Y3Ir2Pd (Cmmm)

The starting structure is a calculated one from the Alexandria database (agm005776130).

How was it computed?
r2SCAN: meta-GGA DFT (our DFT code), gave the structure
PBEsol: plane-wave DFT (our DFT code), relaxed for itself
PBEsol+SOC: plane-wave DFT (VASP), at the r2SCAN geometry
PET-OMat-S: machine-learned potential, relaxed for itself

Computing times, on virtual CPUs of a shared AMD EPYC server
Method | k-points | One run
r2SCAN (our DFT code) | 8×8×11 | 67 s on 1 CPU
r2SCAN (VASP) | 8×8×11 | not given
PBEsol (our DFT code) | 8×8×11 | 47 s on 1 CPU
PBEsol+SOC (VASP) | 8×8×11 | not given
MS1 (VASP) | 8×8×11 | not given
LAK (VASP) | 8×8×11 | not given
HSE06 (our DFT code) | 8×8×10 | 41 s on 8 CPUs
HISS (our DFT code) | 8×8×10 | 60 s on 8 CPUs
PET-OMat-S | n/a | under 1 s on 1 CPU
PBEsol+DMFT (w2dynamics) | 10×8×8 | not given
One run is the wall time to compute the 6-atom cell from scratch, at fixed geometry with those k-points, plus any analysis of its bands, orbitals and charges, which differs between methods. DMFT's k-points and times are for primitive cells, which can have fewer atoms, and one run covers its bands and all the iterations of its loop.

The density of states is a broadened average over interpolated bands, and can be 20% or more from the value at the Fermi level itself.

Where are the atoms?
data_Y3Ir2Pd
_symmetry_space_group_name_H-M 'Cmmm'
_symmetry_Int_Tables_number 65
_cell_length_a 4.907
_cell_length_b 14.714
_cell_length_c 3.385
_cell_angle_alpha 90
_cell_angle_beta 90
_cell_angle_gamma 90
loop_
_atom_site_label
_atom_site_fract_x
_atom_site_fract_y
_atom_site_fract_z
Y1 0 0 0
Y2 0 0.3295 0
Pd1 0 0.5 0.5
Ir1 0 0.1648 0.5

What does the calculation predict?
Property | Method and value
Formation energy (eV/atom) | r2SCAN gives −0.916, PBEsol gives −0.810, PET-OMat-S gives −0.861
Bulk modulus (GPa) | PBEsol gives 128, PET-OMat-S gives 112
Density of states within 0.4 eV of E_F (states/eV per atom) | r2SCAN gives 0.41, PBEsol gives 0.44, PBEsol+SOC gives 0.46
Shear modulus (GPa) | PET-OMat-S gives 39

What is known of its stability?
At 0 K, PBEsol finds no imaginary vibration at the zone centre.